Relaxed structures: BN

In BN, one N atom in 18 was replaced by C, O or S. All runs used one cell of 36 atoms, in which the atoms and the lattice relaxed.

C substituting for N in BN (P63mc), 1 in 18, relaxed in r2SCAN (VASP):
{"group": "R3m", "cell": {"a": 7.656, "c": 12.684}, "sites": [["B", "3a", 0, 0, 0.1108], ["B", "3a", 0, 0, 0.4442], ["B", "3a", 0, 0, 0.7779], ["B", "9b", 0.1101, 0.555, 0.9429], ["B", "9b", 0.1107, 0.5554, 0.6111], ["B", "9b", 0.1109, 0.5555, 0.2775], ["B", "18c", 0.0003, 0.3329, 0.4441], ["C", "3a", 0, 0, 0.3208], ["N", "3a", 0, 0, 0.6533], ["N", "3a", 0, 0, 0.9863], ["N", "9b", 0.1096, 0.5548, 0.8187], ["N", "9b", 0.1097, 0.5549, 0.1544], ["N", "9b", 0.111, 0.5555, 0.4865], ["N", "18c", 0.0011, 0.3334, 0.6532]]}

O substituting for N in BN (P63mc), 1 in 18, relaxed in r2SCAN (VASP):
{"group": "R3m", "cell": {"a": 7.658, "c": 12.654}, "sites": [["B", "3a", 0, 0, 0.1113], ["B", "3a", 0, 0, 0.4478], ["B", "3a", 0, 0, 0.7778], ["B", "9b", 0.0939, 0.5469, 0.9414], ["B", "9b", 0.1108, 0.2217, 0.6107], ["B", "9b", 0.111, 0.5555, 0.6106], ["B", "18c", 0, 0.3329, 0.7771], ["N", "3a", 0, 0, 0.6537], ["N", "3a", 0, 0, 0.9868], ["N", "9b", 0.1105, 0.5552, 0.8203], ["N", "9b", 0.111, 0.222, 0.4863], ["N", "9b", 0.1111, 0.5555, 0.4865], ["N", "18c", 0.0001, 0.3334, 0.3198], ["O", "3a", 0, 0, 0.3238]]}

S substituting for N in BN (P63mc), 1 in 18, spin-polarized, relaxed in r2SCAN (VASP):
{"group": "R3m", "cell": {"a": 7.741, "c": 12.84}, "sites": [["B", "3a", 0, 0, 0.1095], ["B", "3a", 0, 0, 0.4595], ["B", "3a", 0, 0, 0.778], ["B", "9b", 0.0826, 0.5413, 0.9374], ["B", "9b", 0.1092, 0.5546, 0.279], ["B", "9b", 0.111, 0.222, 0.9434], ["B", "18c", 0.0009, 0.3353, 0.11], ["N", "3a", 0, 0, 0.6544], ["N", "3a", 0, 0, 0.9861], ["N", "9b", 0.1065, 0.5532, 0.817], ["N", "9b", 0.1076, 0.5538, 0.1572], ["N", "9b", 0.1107, 0.5554, 0.4866], ["N", "18c", 0.001, 0.3373, 0.3195], ["S", "3a", 0, 0, 0.3233]]}

S substituting for N in BN (P63mc), 1 in 18, spin-polarized, relaxed in PBE (GPAW):
{"group": "R3m", "cell": {"a": 7.761, "c": 12.873}, "sites": [["B", "3a", 0, 0, 0.1096], ["B", "3a", 0, 0, 0.4598], ["B", "3a", 0, 0, 0.7781], ["B", "9b", 0.082, 0.541, 0.9373], ["B", "9b", 0.1093, 0.5547, 0.279], ["B", "9b", 0.111, 0.222, 0.9434], ["B", "18c", 0.001, 0.3353, 0.11], ["N", "3a", 0, 0, 0.6545], ["N", "3a", 0, 0, 0.9861], ["N", "9b", 0.1065, 0.5533, 0.817], ["N", "9b", 0.1077, 0.5538, 0.1572], ["N", "9b", 0.1107, 0.5554, 0.4866], ["N", "18c", 0.0009, 0.3372, 0.3196], ["S", "3a", 0, 0, 0.3232]]}
